Magnetic moments of NaSnNiF6 (P321)

The starting structure is that of LiMnTiF6 (P321), with Mn replaced by Ni, Li replaced by Na, and Ti replaced by Sn.

VASP relaxed the atoms and the lattice in PBE+U, with PBE PAW potentials (F, Na_pv, Ni_pv, Sn_d), a 520 eV cutoff, Gaussian smearing of 0.05 eV, U = 6.2 eV on Ni d and 3×3×5 k-points along the computed cell's own vectors. r2SCAN was run once at that geometry, with no U, from the same starting spins. The spins are collinear and spin–orbit coupling is left out, so no moment has an orbital part. An atom's moment is the part within a sphere round it, so the atoms' moments needn't add up to the cell's. In a test, such moments on V to Ni lay typically 0.2 to 0.4 μB from measured ordered moments. In a test, a search of spin orders like the one below ended with antiparallel spins for three in four known antiferromagnets, and with parallel ones for seven in eight ferromagnets.

Computing times, on virtual CPUs of a shared server
Method | k-points | Work | Runs | Total CPU time
PBE+U (VASP) | 3×3×5 | 1 cell of 27 atoms, relaxed | 8 | 8.8 h
r2SCAN (VASP) | 3×3×5 | 1 cell of 27 atoms, fixed geometry | 1 | 93 min
A total includes any relaxation, mostly from another method's geometry, and further runs for band edges, spin states, other properties or references, whose cells and meshes can differ.

A machine-learned potential finds that the relaxed structure, once disturbed, distorts and gains about 28 meV per atom or more. In a metal, r2SCAN tends to overstate moments. The PBE+U formation energy is against the pure elements, each relaxed by the same method but with no U on Ni. It includes the fitted corrections of Wang et al. (2021) that the Materials Project uses: −0.462 eV for each F and −2.541 eV for each Ni. In a test on known compounds, such values lay typically 0.05 eV per atom from measured enthalpies, and over 0.18 in one case of ten. It doesn't show whether the crystal is stable against other compounds.

The crystal is trigonal, P321 (No. 150), with a = 9.465 Å, c = 4.737 Å. These and the sites are of the conventional cell, and the computed one has 27 atoms.

Element | Site | Position | Spin moment in PBE+U (μB) | Spin moment in r2SCAN (μB)
F | 6g | 0.2402, 0.1360, 0.2328 | −0.04 | −0.04
F | 6g | 0.2250, 0.4305, 0.2510 | −0.03 | −0.03
F | 6g | 0.5402, 0.0929, 0.2479 | −0.03 | −0.02
Na | 1a | 0, 0, 0 | 0.00 | 0.00
Na | 2d | 2/3, 1/3, 0.4927 | 0.00 | 0.00
Ni | 3e | 0, 0.6515, 0 | 1.82 | 1.70
Sn | 3f | 0, 0.3174, 1/2 | −0.27 | −0.33

Property | Method and value
Net spin moment of the 27-atom cell | PBE+U gives 3.95 μB, r2SCAN gives 3.40 μB
Formation energy | PBE+U gives −2.573 eV/atom
Volume | PBE+U gives 13.61 Å³ per atom

In PBE+U the state given has parallel spins, and no gap or one of under 0.1 eV. Its spins started with sizes of 1 μB on Ni. The crystal was first relaxed from a start with parallel spins, and one other pattern of signs was then tried at that geometry. The first state is the one given. The other had antiparallel spins that don't cancel, with a net moment of 0.22 μB for this cell, and lay 30 meV per atom of Ni above it. An order that wasn't tried may lie lower. The relaxation kept the symmetry of the atoms and their starting spins. Any distortions of under 0.02 Å were then averaged out. r2SCAN reached another spin state than PBE+U did.